Relaxed structures: Au2Sn2Sb

Films of Au2Sn2Sb with (010) faces were cut to different thicknesses. Each has the bulk's composition, and bare surfaces. Indices refer to the conventional cell of the ordered crystal (Cmc21). The in-plane lattice was held at the bulk's, and all atoms relaxed.

Au2Sn2Sb (Cmc21), relaxed in PBEsol:
{"group": "Cmc2_1", "cell": {"a": 4.352, "b": 12.703, "c": 9.505}, "sites": [["Au", "4a", 0, 0.044, 0.0114], ["Au", "4a", 0, 0.2704, 0.8741], ["Sb", "4a", 0, 0.3606, 0.3702], ["Sn", "4a", 0, 0.1081, 0.2888], ["Sn", "4a", 0, 0.422, 0.0771]]}

The (010) surface of Au2Sn2Sb (Cmc21), 6.3 Å film, relaxed in r2SCAN:
10
Lattice="9.4669 0 0 0 4.3662 0 0 0 18.8409" pbc="T T F"
Au 1.495 0 6.757
Sb 5.544 0 7.964
Sn 8.545 0 8.078
Sn 2.266 2.183 8.093
Au 4.667 2.183 9.293
Au 9.4 2.183 9.548
Sn 6.999 2.183 10.748
Sn 3.811 0 10.763
Sb 0.81 0 10.877
Au 6.229 0 12.084

The (010) surface of Au2Sn2Sb (Cmc21), 6.3 Å film, relaxed in PBEsol:
10
Lattice="9.5047 0 0 0 4.3514 0 0 0 18.8409" pbc="T T F"
Au 1.469 0 6.836
Sb 5.592 0 8.02
Sn 8.563 0 8.091
Sn 2.288 2.176 8.139
Au 4.692 2.176 9.299
Au 9.445 2.176 9.542
Sn 3.811 0 10.75
Sn 7.041 2.176 10.702
Sb 0.84 0 10.821
Au 6.222 0 12.005

The (010) surface of Au2Sn2Sb (Cmc21), 12.6 Å film, relaxed in r2SCAN:
20
Lattice="9.4669 0 0 0 4.3662 0 0 0 25.1165" pbc="T T F"
Au 1.149 0 6.819
Sb 5.633 0 7.444
Sn 2.15 2.183 8.018
Sn 8.386 0 8.408
Au 4.831 2.183 8.905
Au 9.307 2.183 9.816
Sn 4.204 0 10.408
Sb 1.316 0 10.866
Sn 6.807 2.183 10.981
Au 5.984 0 12.51
Au 1.251 2.183 12.607
Sn 2.073 0 14.136
Sb 6.049 2.183 14.25
Sn 8.937 2.183 14.708
Au 4.574 0 15.3
Au 0.097 0 16.211
Sn 3.652 2.183 16.708
Sn 6.883 0 17.098
Sb 0.899 2.183 17.672
Au 5.882 2.183 18.297

The (010) surface of Au2Sn2Sb (Cmc21), 12.6 Å film, relaxed in PBEsol:
20
Lattice="9.5047 0 0 0 4.3514 0 0 0 25.1165" pbc="T T F"
Au 1.132 0 7.003
Sb 5.629 0 7.543
Sn 2.197 2.176 8.153
Sn 8.371 0 8.503
Au 4.874 2.176 8.987
Au 9.324 2.176 9.892
Sn 4.241 0 10.497
Sb 1.342 0 10.805
Sn 6.844 2.176 11.043
Au 1.258 2.176 12.539
Au 6.01 0 12.577
Sn 2.092 0 14.073
Sb 6.094 2.176 14.311
Sn 8.993 2.176 14.62
Au 4.572 0 15.225
Au 0.121 0 16.13
Sn 3.619 2.176 16.613
Sn 6.949 0 16.964
Sb 0.877 2.176 17.574
Au 5.885 2.176 18.114

The (010) surface of Au2Sn2Sb (Cmc21), 18.8 Å film, relaxed in r2SCAN:
30
Lattice="9.4669 0 0 0 4.3662 0 0 0 31.392" pbc="T T F"
Au 1.156 0 6.732
Sb 5.673 0 7.317
Sn 2.144 2.183 7.942
Sn 8.404 0 8.344
Au 4.832 2.183 8.756
Au 9.357 2.183 9.746
Sn 4.173 0 10.252
Sn 6.815 2.183 10.817
Sb 1.326 0 10.9
Au 5.989 0 12.321
Au 1.224 2.183 12.63
Sb 5.879 2.183 14.007
Sn 2.018 0 14.173
Sn 8.71 2.183 14.542
Au 4.58 0 15.295
Au 9.314 0 16.097
Sn 3.977 2.183 16.85
Sn 6.752 0 17.219
Sb 1.146 2.183 17.385
Au 5.957 2.183 18.762
Au 1.255 0 19.071
Sb 6.06 0 20.492
Sn 2.082 2.183 20.575
Sn 8.906 0 21.14
Au 4.624 2.183 21.646
Au 0.098 2.183 22.636
Sn 3.67 0 23.048
Sn 6.878 2.183 23.45
Sb 0.94 0 24.075
Au 5.89 0 24.66

The (010) surface of Au2Sn2Sb (Cmc21), 18.8 Å film, relaxed in PBEsol:
30
Lattice="9.5047 0 0 0 4.3514 0 0 0 31.392" pbc="T T F"
Au 1.12 0 7.045
Sb 5.664 0 7.491
Sn 2.176 2.176 8.209
Sn 8.363 0 8.556
Au 4.874 2.176 8.916
Au 9.353 2.176 9.933
Sn 4.206 0 10.42
Sb 1.343 0 10.929
Sn 6.824 2.176 10.982
Au 5.985 0 12.494
Au 1.274 2.176 12.653
Sn 2.077 0 14.208
Sb 5.932 2.176 14.165
Sn 8.771 2.176 14.499
Au 4.609 0 15.323
Au 9.361 0 16.07
Sn 4.018 2.176 16.893
Sn 6.829 0 17.184
Sb 1.18 2.176 17.227
Au 6.026 2.176 18.739
Au 1.233 0 18.898
Sn 2.072 2.176 20.41
Sb 6.095 0 20.463
Sn 8.958 0 20.972
Au 4.601 2.176 21.459
Au 0.122 2.176 22.476
Sn 3.611 0 22.836
Sn 6.928 2.176 23.183
Sb 0.911 0 23.901
Au 5.872 0 24.347
